Monoclinic Bi4O3Se3 from first principles

Bi4O3Se3 was built from Sb4O3S3 (C2; itself made from Au2O3 by substitution) by replacing Sb by Bi, then replacing S by Se.

Structure relaxed by PBE+D3(BJ) in a DFT program. Also run on that structure: the hybrid HSE03. Relaxed separately: r2SCAN+D3(BJ)-ATM.

Computing times, on virtual CPUs of a shared Intel Xeon (Granite Rapids) server
Method | k-points | One run
PBE+D3(BJ) | 10×10×4 | 5.8 min on 2 CPUs
r2SCAN+D3(BJ)-ATM | 10×10×4 | 2.2 min on 4 CPUs
HSE03 | 5×5×2 | 4.3 min on 4 CPUs
One run is the wall time to compute the 10-atom cell from scratch, at fixed geometry with those k-points, plus any analysis of its bands, orbitals and charges, which differs between methods.

A machine-learned potential finds that this structure, once disturbed, distorts and gains at least 66 meV per atom. The HSE03 k-mesh misses a band edge, which was reached by a step of 0.15 eV along the PBE+D3(BJ) bands. Spin-orbit coupling is left out of the properties listed below, though the crystal holds Bi.

The crystal is monoclinic (C2). Its primitive cell in fractional coordinates:
a, b, c = 6.37, 6.37, 11.313 Å; α, β, γ = 120.12°, 120.12°, 35.52°
O 0.1965 0.8035 0.5
O 0.4437 0.2077 0.1095
O 0.7923 0.5563 0.8905
Se 0.1257 0.8743 0
Se 0.3408 0.0873 0.3433
Se 0.9127 0.6592 0.6567
Bi 0.3829 0.1963 0.898
Bi 0.8037 0.6171 0.102
Bi 0.6336 0.4961 0.3954
Bi 0.5039 0.3664 0.6046

Band gap (eV): PBE+D3(BJ) gives 0.31, HSE03 gives 0.77, r2SCAN+D3(BJ)-ATM gives 1.01
Formation energy (eV/atom): PBE+D3(BJ) gives −0.679, r2SCAN+D3(BJ)-ATM gives −0.721
Volume per atom (Å³): PBE+D3(BJ) gives 22.67, r2SCAN+D3(BJ)-ATM gives 23.83
Harmonic-mean electron mass (m_e): r2SCAN+D3(BJ)-ATM gives 0.320

In PBE+D3(BJ) the gap is indirect; the valence edge is mainly Se p and O p; the conduction edge is mainly Bi p.

At 0 K, PBE+D3(BJ) finds a vibration that is very soft or unstable.